Relaxed structures: NaBiS2

Films of NaBiS2 were cut with (010) or (100) faces. Each has the bulk's composition, and bare surfaces. Indices refer to the conventional cell of the ordered crystal (Fdd2). On the cubic axes of the simpler crystal in which Na and Bi aren't told apart, (010) is of the type {100} and (100) is of the type {110}. The in-plane lattice was held at the bulk's, and all atoms relaxed.

NaBiS2 (Fdd2), relaxed in PBE (VASP):
{"group": "Fdd2", "cell": {"a": 8.132, "b": 11.793, "c": 8.163}, "sites": [["Bi", "8a", 0, 0, 0.7341], ["Na", "8a", 0, 0, 0.2502], ["S", "16b", 0.01, 0.241, 0.7614]]}

The (010) surface of NaBiS2 (Fdd2), 8.8 Å film, relaxed in PBE (VASP):
12
Lattice="5.7611 0.0002 0 -0.0226 5.7611 0 0 0 19.1109" pbc="T T F"
S 4.462 1.417 6.576
Na 4.278 4.299 6.593
Bi 1.209 1.513 6.72
S 1.41 4.175 6.762
S 1.468 1.32 9.378
Na 4.337 1.418 9.555
Bi 1.371 4.373 9.555
S 4.424 4.288 9.733
S 1.569 4.335 12.349
Bi 4.23 4.546 12.391
S 4.34 1.293 12.535
Na 1.456 1.467 12.518

The (100) surface of NaBiS2 (Fdd2), 10.2 Å film, relaxed in PBE (VASP):
20
Lattice="7.1715 0.0004 0 -2.5258 6.712 0 0 0 21.293" pbc="T T F"
S 0.13 0.056 6.648
S 2.091 3.468 6.641
Na 4.892 1.569 6.676
Bi -0.014 4.976 6.835
S 3.503 0.02 8.535
Bi 1.098 1.616 8.457
S -1.246 3.36 8.563
Na 3.502 5.072 8.583
S 7.045 0.201 10.601
Bi 4.783 1.73 10.647
Na -0.091 5.049 10.647
S 2.555 3.308 10.692
Na 1.191 1.708 12.71
S -1.265 3.374 12.73
Bi 3.448 4.953 12.836
S 1.108 6.642 12.758
Bi -0.187 5.095 14.458
Na 4.594 1.775 14.617
S 2.33 3.498 14.646
S -2.339 6.534 14.652
